SrCa2F6 (I4/mmm)

The starting structure is that of CaF2 (Fm-3m), with 1/3 of the Ca replaced by Sr in one ordered arrangement.

GPAW relaxed the cell in PBEsol, with GPAW's PBE PAW data sets, plane waves to 600 eV, Gaussian smearing of 0.02 eV. That geometry also served for the hybrid HSE06@PBE (GPAW). A copy was also relaxed with the machine-learned potential PET-MAD-S 1.6.

The crystal is tetragonal (I4/mmm). Its primitive cell in fractional coordinates:
a, b, c = 3.91, 3.91, 8.792 Å; α, β, γ = 102.85°, 77.15°, 90°
F 0.411 0.089 0.1781
F 0.589 0.911 0.8219
F 0.75 0.75 0.5
F 0.911 0.589 0.1781
F 0.089 0.411 0.8219
F 0.25 0.25 0.5
Ca 0.6697 0.3303 0.6605
Ca 0.3303 0.6697 0.3395
Sr 0 0 0

Sr has 8 F at 2.46 Å; Ca has 8 F at 2.37 Å.

At 0 K, PBEsol finds no imaginary vibration at the zone centre.

Property | Method and value
Band gap (eV) | PBEsol gives 6.97, HSE06@PBE gives 9.25
Formation energy (eV/atom) | PBEsol gives −3.926, PET-MAD-S 1.6 gives −4.258
Volume per atom (Å³) | PBEsol gives 14.18, PET-MAD-S 1.6 gives 14.39
Bulk modulus (GPa) | PBEsol gives 82, PET-MAD-S 1.6 gives 81
Harmonic-mean electron mass (m_e) | PBEsol gives 0.558
Shear modulus (GPa) | PBEsol gives 38, PET-MAD-S 1.6 gives 41
Highest TO phonon at Γ (cm⁻¹) | PBEsol gives 404, PET-MAD-S 1.6 gives 405

In PBEsol the gap is indirect; the valence edge is mainly F p; the conduction edge is mainly F s and Ca s.

Computing times, on virtual CPUs of a shared server
Method | k-points | One run
PBEsol (GPAW) | 7×7×7 | 18 min on 2 CPUs
HSE06@PBE (GPAW) | 4×4×4 | 15 min on 4 CPUs
PET-MAD-S 1.6 | n/a | under 1 s on 1 CPU
One run is the wall time to compute the 9-atom cell from scratch, at fixed geometry with those k-points, plus any analysis of its bands, orbitals and charges, which differs between methods.